Relaxed structures: AgAlSeTe

One point defect at a time was put into AgAlSeTe: Ag vacancy; Al-on-Te antisite. The perfect cell has 32 atoms. Its lattice was held, and the atoms relaxed.

AgAlSeTe (I212121), relaxed in PBEsol (VASP):
{"group": "I2_12_12_1", "cell": {"a": 6.042, "b": 6.182, "c": 11.525}, "sites": [["Ag", "4c", 0, 0.25, 0.6127], ["Al", "4c", 0, 0.25, 0.116], ["Se", "4b", 0.25, 0.4671, 0], ["Te", "4a", 0.2368, 0, 0.25]]}

A neutral Ag vacancy in AgAlSeTe (I212121), 32-atom cell, spin-polarized, relaxed in PBEsol (VASP):
31
Lattice="-6.0425 -6.1821 0 -6.0425 6.1821 0 -6.0425 0 -11.5253" pbc="T T T"
Al -12.085 -4.637 -10.21
Ag -15.106 -1.546 -10.214
Ag -9.064 -1.546 -10.217
Al -12.085 1.546 -10.171
Te -13.509 -3.09 -8.63
Te -10.636 0.006 -8.609
Te -4.619 -0.001 -8.63
Te -13.533 3.085 -8.609
Ag -9.154 -4.568 -6.993
Al -12.059 -1.554 -7.03
Al -6.068 -1.537 -7.03
Ag -8.973 1.477 -6.993
Se -13.626 -0.185 -5.757
Se -10.544 3.276 -5.757
Se -10.675 -2.925 -5.616
Se -7.452 -0.166 -5.616
Al -9.064 -1.546 -4.506
Ag -12.085 1.546 -4.443
Al -9.064 4.637 -4.336
Te -4.536 0.191 -3.077
Te -7.549 2.9 -3.077
Te -7.63 -3.062 -2.861
Te -10.498 -0.029 -2.861
Ag -5.951 -1.433 -1.412
Al -3.049 1.495 -1.367
Al -9.036 1.596 -1.367
Ag -6.134 4.524 -1.412
Se -4.545 -3.257 -0.039
Se -7.552 0.202 -0.003
Se -1.498 0.166 -0.039
Se -4.533 2.889 -0.003

A neutral Al-on-Te antisite in AgAlSeTe (I212121), 32-atom cell, spin-polarized, relaxed in PBEsol (VASP):
32
Lattice="-6.0425 -6.1821 0 -6.0425 6.1821 0 -6.0425 0 -11.5253" pbc="T T T"
Se -13.639 0.311 -11.506
Se -7.585 0.25 -11.49
Se -10.565 2.975 -11.433
Al -11.893 -4.691 -10.261
Ag -9.093 -1.568 -10.259
Ag -14.998 -1.46 -10.163
Al -12.095 1.603 -10.133
Te -13.486 -3.188 -8.674
Te -7.443 -2.994 -8.614
Al -16.56 0 -8.644
Te -10.667 0 -8.644
Al -12.095 -1.603 -7.155
Ag -8.955 -4.722 -7.125
Al -5.85 -1.491 -7.027
Ag -9.093 1.568 -7.029
Se -10.565 -2.975 -5.855
Se -13.639 -0.311 -5.782
Se -7.585 -0.25 -5.798
Se -10.626 3.163 -5.614
Al -9.09 -1.583 -4.467
Ag -6.094 1.509 -4.542
Ag -12.215 1.397 -4.388
Al -9.106 4.565 -4.377
Te -7.665 -3.091 -2.881
Te -10.496 -0.054 -2.859
Te -4.453 0.054 -2.904
Te -7.571 3.091 -2.881
Ag -6.173 -1.397 -1.375
Al -9.106 1.617 -1.386
Al -3.047 1.583 -1.296
Ag -6.094 4.673 -1.221
Se -4.583 -3.163 -0.149
